CoFe3N4 (Pc)

This crystal was built from MnFe3N4 (I-42m) by rearranging the Mn and Fe atoms into a pattern of space group Pc, then replacing Mn by Co.

We optimised the atoms and lattice with plane-wave PBEsol in VASP, keeping the symmetry. For comparison we relaxed it with the machine-learned potential MACE-MPA-0.

Computing times, on virtual CPUs of a shared Intel Xeon server
Method | k-points | One run
PBEsol (VASP) | 6×6×5 | not given
HSE06 (VASP) | 4×4×3 | not given
MACE-MPA-0 | n/a | under 1 s on 1 CPU
PBEsol+DMFT (w2dynamics) | 8×8×6 | 16 min on 16 CPUs
One run is the wall time to compute the 16-atom cell from scratch, at fixed geometry with those k-points, plus any analysis of its bands, orbitals and charges, which differs between methods. DMFT's k-points and times are for primitive cells, which can have fewer atoms, and one run covers its bands and all the iterations of its loop.

The properties listed below are for a state with no moment on Co or Fe. The density of states is a broadened average over interpolated bands, and can be 20% or more from the value at the Fermi level itself.

The crystal is monoclinic (Pc). Its primitive cell in extended XYZ format, in Å:
16
Lattice="-2.0922 2.0922 4.1524 2.0952 -2.0952 4.1566 4.1977 4.1977 0" pbc="T T T"
N -1.032 1.084 5.305
N 3.119 1.028 5.219
N 1.025 1.031 3.092
N 3.121 3.15 7.144
N 1.066 -1.024 5.171
N 1.049 3.173 5.066
N 1.013 1.033 7.383
N 3.172 3.175 3.141
Co 2.069 6.168 4.161
Co 0.127 2.13 6.24
Fe 2.101 2.059 4.125
Fe -0.033 0.077 4.212
Fe 4.193 0.084 4.102
Fe 2.14 4.193 2.047
Fe 2.02 0.035 6.291
Fe 4.115 2.102 2.024

At 0 K, MACE-MPA-0 finds it unstable, with imaginary vibration in a supercell of 64 atoms (down to 41i cm⁻¹).

Property | PBEsol | MACE-MPA-0
Formation energy (eV/atom) | −0.261 | −0.028
Volume per atom (Å³) | 9.13 | 9.35
Bulk modulus (GPa) | n/a | 84
Density of states within 0.4 eV of E_F (states/eV per atom) | 0.59 | n/a

It has no band gap in PBEsol. Dynamical mean-field theory (PBEsol+DMFT in w2dynamics; U = 8.1 eV and J = 0.88 eV on Co d; U = 7.2 eV and J = 0.82 eV on Fe d; a static U of 6 eV on N p) describes the paramagnet at 600 K. Such results depend on U and J, and some true Mott insulators stay metals. The paramagnet is a Fermi liquid. It has a mass enhancement of 1.4 and no large unscreened d moment.